MgAgZn2Te4 (Ama2)

This crystal was modelled from MgAgZn2Se4 (I-42m) by rearranging the Zn and Ag atoms into a pattern of space group Ama2, then replacing Se by Te.

Structure relaxed by r2SCAN in our DFT code. Relaxed separately: the hybrid HSE06 (our DFT code), PBEsol (our DFT code) and the machine-learned potential PET-OMat-S.

Computing times, on virtual CPUs of a shared AMD EPYC server
Method | k-points | One run
r2SCAN (our DFT code) | 5×5×4 | 2.5 min on 2 CPUs
PBEsol (our DFT code) | 5×5×4 | 3.4 min on 1 CPU
mBEEF (VASP) | 5×5×4 | not given
r2SCAN+SOC (our DFT code) | 5×5×4 | 2 min on 8 CPUs
HSE06 (our DFT code) | 5×5×4 | 90 s on 16 CPUs
PET-OMat-S | n/a | under 1 s on 1 CPU
One run is the wall time to compute the 16-atom cell from scratch, at fixed geometry with those k-points, plus any analysis of its bands, orbitals and charges, which differs between methods.

HSE06 tends to make a metal's bands too wide and its moments too large, so a GGA is often nearer to measurement. The density of states is a broadened average over interpolated bands, and can be 20% or more from the value at the Fermi level itself.

The crystal is orthorhombic (Ama2). Its primitive cell in extended XYZ format, in Å:
16
Lattice="-3.1595 3.1595 6.2371 3.1595 -3.1595 6.2371 6.1898 6.1898 0" pbc="T T T"
Mg 0.038 -0.038 6.23
Mg 6.216 -0.026 6.23
Zn -0.032 3.127 9.325
Zn 3.063 6.222 9.325
Zn -3.149 3.149 6.24
Zn 3.084 3.106 6.24
Ag 6.222 3.063 9.35
Ag 3.127 -0.032 9.35
Te 1.663 -1.663 4.629
Te 1.559 4.631 4.731
Te 1.531 1.444 1.578
Te 4.539 4.626 7.815
Te -1.624 1.624 4.731
Te 4.591 1.598 4.629
Te 1.564 1.65 7.815
Te 4.745 4.659 1.578

At 0 K, PBEsol finds no imaginary vibration at the zone centre.

Property | r2SCAN | HSE06 | PBEsol | PET-OMat-S
Formation energy (eV/atom) | −0.497 | −0.512 | −0.347 | −0.422
Volume per atom (Å³) | 30.49 | 30.76 | 29.72 | 31.37
Bulk modulus (GPa) | 45 | n/a | 46 | 39
Density of states within 0.4 eV of E_F (states/eV per atom) | 0.39 | 0.35 | 0.38 | n/a
Shear modulus (GPa) | 12 | n/a | 11 | 9
Debye temperature from elasticity (K) | 164 | n/a | 158 | 144
Highest phonon at Γ (cm⁻¹) | n/a | n/a | 250 | 240

It has no band gap in r2SCAN, and the states at the Fermi level are mainly Te p. It has none in HSE06 either.